Trigonal Ni6SnSb from first principles

Ni6SnSb was derived from Ni3Sn (Pm-3m) by making a 2 + 2 superlattice of Sn and Sb (111) planes.

How was it computed?
The geometry is from r2SCAN (VASP, 450 eV cutoff) under symmetry constraints. Values from PBEsol (VASP) and the machine-learned potential PET-OMat-S follow a separate relaxation.

Computing times, on virtual CPUs of a shared Intel Xeon server
Method | k-points | One run
r2SCAN (VASP) | 7×7×7 | not given
r2SCAN (GPAW) | 7×7×7 | 1.7 h on 8 CPUs
PBEsol (VASP) | 7×7×7 | not given
PET-OMat-S | n/a | under 1 s on 1 CPU
PBEsol+DMFT (w2dynamics) | 8×8×8 | not given
One run is the wall time to compute the 16-atom cell from scratch, at fixed geometry with those k-points, plus any analysis of its bands, orbitals and charges, which differs between methods. DMFT's k-points and times are for primitive cells, which can have fewer atoms, and one run covers its bands and all the iterations of its loop.

The properties listed below are for a state with no moment on Ni. The density of states is a broadened average over interpolated bands, and can be 20% or more from the value at the Fermi level itself.

What does the calculation predict?
Method | Formation energy (eV/atom) | Volume per atom (Å³) | Bulk modulus (GPa) | Density of states within 0.4 eV of E_F (states/eV per atom)
r2SCAN | −0.135 | 12.57 | n/a | 0.61
PBEsol | −0.220 | 12.43 | n/a | 0.62
PET-OMat-S | −0.167 | 12.88 | 167 | n/a

It has no band gap in r2SCAN, and the states at the Fermi level are mainly Ni d. Dynamical mean-field theory (PBEsol+DMFT in w2dynamics; U = 8.5 eV and J = 0.93 eV on Ni d; a static U of 2 eV on Sb p) describes the paramagnet at 600 K. Such results depend on U and J, and some true Mott insulators stay metals. The paramagnet is a Fermi liquid. It has a mass enhancement of 1.5 and no large unscreened d moment.

What is known of its stability?
At 0 K, PET-OMat-S finds no imaginary vibration in a supercell of 64 atoms.

Where are the atoms?
{"space_group": "R-3m (No. 166, hexagonal axes)", "abc_angstrom": [5.221, 5.221, 25.552], "angles": [90, 90, 120], "sites": [["Ni", "18h", 0.3337, 0.1669, 0.0414], ["Ni", "18h", 0.0003, 0.5001, 0.1247], ["Sb", "6c", 0, 0, 0.3756], ["Sn", "6c", 0, 0, 0.1254]]}